Tetragonal Mg2PtAg from first principles

The starting structure is that of Mg2PdAg (P4/mmm), with Pd replaced by Pt.

The geometry is from PBEsol (VASP, 450 eV cutoff) under symmetry constraints. Values from the machine-learned potential MACE-MPA-0 follow a separate relaxation.

Computing times, on virtual CPUs of a shared server
Method | k-points | One run
PBEsol (VASP) | 11×11×5 | 23 s on 1 CPU
MACE-MPA-0 | n/a | under 1 s on 1 CPU
One run is the wall time to compute the 4-atom cell from scratch, at fixed geometry with those k-points, plus any analysis of its bands, orbitals and charges, which differs between methods.

The density of states is a broadened average over interpolated bands, and can be 20% or more from the value at the Fermi level itself. The Fermi velocity is from interpolated bands, which at times puts it 10 to 20% too low.

{"space_group": "P4/mmm (No. 123)", "abc_angstrom": [3.116, 3.116, 6.8], "angles": [90, 90, 90], "sites": [["Mg", "2h", 0.5, 0.5, 0.2674], ["Ag", "1a", 0, 0, 0], ["Pt", "1b", 0, 0, 0.5]]}

At 0 K, PBEsol finds no imaginary vibration at the zone centre.

Property | PBEsol | MACE-MPA-0
Formation energy (eV/atom) | −0.533 | −0.568
Volume per atom (Å³) | 16.51 | 17.20
Bulk modulus (GPa) | 94 | 78
Density of states at E_F (states/eV per atom) | 0.36 | n/a
Shear modulus (GPa) | 26 | 33
Highest phonon at Γ (cm⁻¹) | 293 | 256
Mean Fermi velocity (10⁵ m/s) | 7.8 | n/a

It has no band gap in PBEsol. The force field EAM has no result, as it relaxes the parent to another structure.